Relaxed structures: VO2

The crystal structure of VO2 was changed from I4/mmm to rutile, fluorite or anatase. The composition was held, and the atoms and the lattice relaxed within each structure's symmetry.

VO2 (I4/mmm), spin-polarized, relaxed in PBE:
{"group": "I4/mmm", "cell": {"a": 9.876, "c": 5.82}, "sites": [["O", "8f", 0.25, 0.25, 0.25], ["O", "8i", 0, 0.2072, 0], ["V", "8h", 0.1775, 0.1775, 0]]}

VO2 (Fm-3m), spin-polarized, unstable to distortion according to a learned potential, relaxed in PBE:
{"group": "Fm-3m", "cell": {"a": 4.747}, "sites": [["O", "8c", 0.25, 0.25, 0.25], ["V", "4a", 0, 0, 0]]}
